Relaxed structures: SnO

In SnO, every Sn atom was replaced by Mg, Ni, Cu or Pb. Each began in the structure of SnO, and the atoms and the lattice relaxed within its symmetry.

CuO (P4/nmm), unstable to distortion according to a learned potential, relaxed in rev-vdW-DF2 (VASP):
{"group": "P4/nmm", "origin": 2, "cell": {"a": 3.84, "c": 3.207}, "sites": [["Cu", "2c", 0.25, 0.25, 0.0992], ["O", "2a", 0.25, 0.75, 0]]}
